Relaxed structures: Sc2InGaN4

One point defect at a time was put into Sc2InGaN4: N vacancy (next to 3 Ga and 3 Sc); Sc vacancy. The perfect cell has 32 atoms. Its lattice was held, and the atoms relaxed.

A neutral N vacancy (next to 3 Ga and 3 Sc) in Sc2InGaN4 (R-3m), 32-atom cell, relaxed in PBEsol:
{"group": "R3m", "cell": {"a": 6.357, "c": 30.325}, "sites": [["Ga", "3a", 0, 0, 0.4995], ["Ga", "9b", 0.1673, 0.3346, 0.8342], ["In", "3a", 0, 0, 0.9998], ["In", "9b", 0.0014, 0.5007, 0.0002], ["N", "3a", 0, 0, 0.1286], ["N", "3a", 0, 0, 0.3788], ["N", "3a", 0, 0, 0.6204], ["N", "9b", 0, 0.5, 0.3785], ["N", "9b", 0.0001, 0.5001, 0.1276], ["N", "9b", 0.0015, 0.5008, 0.6207], ["N", "9b", 0.1669, 0.3337, 0.2052], ["Sc", "3a", 0, 0, 0.2461], ["Sc", "3a", 0, 0, 0.7532], ["Sc", "9b", 0.0006, 0.5003, 0.7534], ["Sc", "9b", 0.0076, 0.5038, 0.2472]]}

A neutral Sc vacancy in Sc2InGaN4 (R-3m), 32-atom cell, spin-polarized, relaxed in PBEsol:
{"group": "R3m", "cell": {"a": 6.357, "c": 30.325}, "sites": [["Ga", "3a", 0, 0, 0.5003], ["Ga", "9b", 0.0148, 0.5074, 0.4967], ["In", "3a", 0, 0, 0.9971], ["In", "9b", 0.1691, 0.3382, 0.3356], ["N", "3a", 0, 0, 0.128], ["N", "3a", 0, 0, 0.38], ["N", "3a", 0, 0, 0.6215], ["N", "3a", 0, 0, 0.8723], ["N", "9b", 0, 0.5, 0.8733], ["N", "9b", 0.0126, 0.5063, 0.1307], ["N", "9b", 0.1685, 0.3369, 0.9543], ["N", "9b", 0.1764, 0.3528, 0.7099], ["Sc", "3a", 0, 0, 0.2455], ["Sc", "9b", 0.0016, 0.5008, 0.2464], ["Sc", "9b", 0.1667, 0.3334, 0.087]]}
